Hexagonal Hf3Ta2WN6 from first principles

This crystal was derived from HfWN2 (P-6; itself made from TaN by substitution) by replacing 66.7% of the W by Ta in an ordered pattern.

VASP relaxed the cell in PBE, with PBE PAW potentials (N, Hf_pv, Ta_pv, W_sv), a 520 eV cutoff, Gaussian smearing of 0.1 eV. A copy was also relaxed with the machine-learned potential SevenNet-0.

Computing times, on virtual CPUs of a shared server
Method | k-points | One run
PBE (VASP) | 7×7×5 | 5.2 min on 1 CPU
SevenNet-0 | n/a | under 1 s on 1 CPU
One run is the wall time to compute the 12-atom cell from scratch, at fixed geometry with those k-points, plus any analysis of its bands, orbitals and charges, which differs between methods.

The density of states is a broadened average over interpolated bands, and can be 20% or more from the value at the Fermi level itself.

The crystal is hexagonal (P-6). Its primitive cell in POSCAR format:
Hf3Ta2WN6
1.0
5.2776 0 0
-2.6388 4.5705 0
0 0 5.9224
N Hf Ta W
6 3 2 1
Direct
0.3976 0.9944 0.7437
0.5969 0.6024 0.7437
0.0056 0.4031 0.7437
0.3976 0.9944 0.2563
0.5969 0.6024 0.2563
0.0056 0.4031 0.2563
0 0 0.7484
0.6667 0.3333 0
0 0 0.2517
0.3333 0.6667 0
0.6667 0.3333 0.5
0.3333 0.6667 0.5

Property | PBE | SevenNet-0
Formation energy (eV/atom) | −1.201 | −1.083
Volume per atom (Å³) | 11.90 | 11.94
Bulk modulus (GPa) | n/a | 252
Density of states within 0.4 eV of E_F (states/eV per atom) | 0.23 | n/a

It has no band gap in PBE, and the states at the Fermi level are mainly Hf d and Ta d.

At 0 K, SevenNet-0 finds no imaginary vibration in a supercell of 48 atoms. Its PBE energy of mixing from HfWN2 and HfTaN2 in the P3 structure is −24 meV/atom.